Crystal record: WMo2RhO8 (Cmm2)

This crystal was derived from WMo2CrO8 (Cmm2; itself made from WCrO4 by substitution) by replacing Cr by Rh.

The geometry is from PBEsol (Quantum ESPRESSO, 50 Ry cutoff) under symmetry constraints. Single-point runs followed with r2SCAN (VASP). Values from the machine-learned potential PET-OMat-S follow a separate relaxation.

Computing times, on virtual CPUs of a shared server
Method | k-points | One run
PBEsol (Quantum ESPRESSO) | 6×6×6 | 3 min on 16 CPUs
r2SCAN (VASP) | 6×6×6 | not given
PET-OMat-S | n/a | under 1 s on 1 CPU
One run is the wall time to compute the 12-atom cell from scratch, at fixed geometry with those k-points, plus any analysis of its bands, orbitals and charges, which differs between methods.

The density of states is a broadened average over interpolated bands, and can be 20% or more from the value at the Fermi level itself. PBEsol often misses the gap of magnetic compounds like this one. The spins were started parallel, and another order may lie lower.

The crystal is orthorhombic (Cmm2). Its primitive cell in POSCAR format:
WMo2RhO8
1.0
3.3706 -3.3978 0
3.3706 3.3978 0
0 0 5.7151
O Rh Mo W
8 1 2 1
Direct
0.2117 0.7883 0.7527
0.7883 0.2117 0.7527
0.7154 0.7154 0.0162
0.2846 0.2846 0.0162
0.2071 0.7929 0.2456
0.7929 0.2071 0.2456
0.7177 0.7177 0.483
0.2823 0.2823 0.483
0.5 0.5 0.747
0.5 0.5 0.2572
0 0 0.5165
0 0 0.9844

Property | Method and value
Formation energy (eV/atom) | PBEsol gives −1.754
Spin moment per atom (μB) | PBEsol gives 0.06, r2SCAN gives 0.15
Volume per atom (Å³) | PBEsol gives 10.91, PET-OMat-S gives 11.70
Bulk modulus (GPa) | PET-OMat-S gives 212
Density of states within 0.4 eV of E_F (states/eV per atom) | PBEsol gives 0.49, r2SCAN gives 0.32

It has no band gap in PBEsol.

At 0 K, PET-OMat-S finds no imaginary vibration in a supercell of 48 atoms.